HfTa3Ga4Sb4 (I4mm)

HfTa3Ga4Sb4 was derived from TiGaSb (P4/nmm) by replacing 25% of the Ti by Hf in an ordered pattern, then replacing Ti by Ta.

How was it computed?
The geometry is from r2SCAN (our DFT code, 500 eV cutoff) under symmetry constraints. Values from the hybrid HSE06 (our DFT code), PBEsol (our DFT code) and the machine-learned potential PET-MAD-S 1.6 follow a separate relaxation.

Computing times, on virtual CPUs of a shared AMD EPYC server
Method | k-points | One run
r2SCAN (our DFT code) | 6×6×6 | 1.8 min on 1 CPU
PBEsol (our DFT code) | 6×6×6 | 63 s on 1 CPU
r2SCAN+rVV10 (our DFT code) | 6×6×6 | 71 s on 1 CPU
OFR2 (VASP) | 6×6×6 | not given
HSE06 (our DFT code) | 6×6×6 | 86 s on 12 CPUs
HISS (our DFT code) | 6×6×6 | 88 s on 12 CPUs
PET-MAD-S 1.6 | n/a | under 1 s on 1 CPU
One run is the wall time to compute the 12-atom cell from scratch, at fixed geometry with those k-points, plus any analysis of its bands, orbitals and charges, which differs between methods.

HSE06 tends to make a metal's bands too wide and its moments too large, so a GGA is often nearer to measurement. The density of states is a broadened average over interpolated bands, and can be 20% or more from the value at the Fermi level itself.

What does the calculation predict?
Formation energy (eV/atom): r2SCAN gives −0.212, HSE06 gives −0.260, PBEsol gives −0.236, PET-MAD-S 1.6 gives −0.221
Volume per atom (Å³): r2SCAN gives 19.56, HSE06 gives 19.47, PBEsol gives 19.14, PET-MAD-S 1.6 gives 19.67
Bulk modulus (GPa): PBEsol gives 129, PET-MAD-S 1.6 gives 105
Density of states within 0.4 eV of E_F (states/eV per atom): r2SCAN gives 0.49, HSE06 gives 0.40, PBEsol gives 0.52
Highest phonon at Γ (cm⁻¹): r2SCAN gives 230, PBEsol gives 234, PET-MAD-S 1.6 gives 231

It has no band gap in r2SCAN. It has none in HSE06 or HISS either.

What is known of its stability?
At 0 K, r2SCAN finds no imaginary vibration at the zone centre.

Where are the atoms?
The crystal is tetragonal, I4mm (No. 107), with a = 5.279 Å, c = 16.846 Å. Its sites are Hf 2a (0, 0, 0.8776); Ta 2a (0, 0, 0.3767), 4b (0, 1/2, 0.1234); Ga 8c (0.247, 0.247, 0.2482); Sb 2a (0, 0, 0.0615), 2a (0, 0, 0.5588), 4b (0, 1/2, 0.4428).